MgLu4Pd2Zn (R-3m)

The starting structure is that of Lu2PtZn (Fm-3m), with Pt replaced by Pd and half of the Zn replaced by Mg in one ordered arrangement.

How was it computed?
The geometry is from PBE (VASP, 450 eV cutoff) under symmetry constraints. Values from the machine-learned potential MACE-MPA-0 follow a separate relaxation.

Computing times, on virtual CPUs of a shared server
Method | k-points | One run
PBE (VASP) | 9×9×9 | 2.6 min on 12 CPUs
MACE-MPA-0 | n/a | under 1 s on 1 CPU
One run is the wall time to compute the 8-atom cell from scratch, at fixed geometry with those k-points, plus any analysis of its bands, orbitals and charges, which differs between methods.

The density of states is a broadened average over interpolated bands, and can be 20% or more from the value at the Fermi level itself.

What does the calculation predict?
Property | Method and value
Formation energy (eV/atom) | PBE gives −0.547, MACE-MPA-0 gives −0.553
Volume per atom (Å³) | PBE gives 21.59, MACE-MPA-0 gives 21.75
Bulk modulus (GPa) | MACE-MPA-0 gives 77
Density of states at E_F (states/eV per atom) | PBE gives 0.53

It has no band gap in PBE.

What is known of its stability?
At 0 K, MACE-MPA-0 finds no imaginary vibration in a supercell of 64 atoms.

Where are the atoms?
The crystal is trigonal (R-3m). Its primitive cell in POSCAR format:
MgLu4Pd2Zn
1.0
-4.9569 0 0
2.4785 4.2928 0
0 -2.8619 -8.1165
Mg Zn Pd Lu
1 1 2 4
Direct
0 0 0
0.5 0 0.5
0.256 0.5119 0.7678
0.744 0.4881 0.2322
0.6205 0.241 0.8615
0.871 0.7419 0.6129
0.129 0.2581 0.3871
0.3795 0.759 0.1385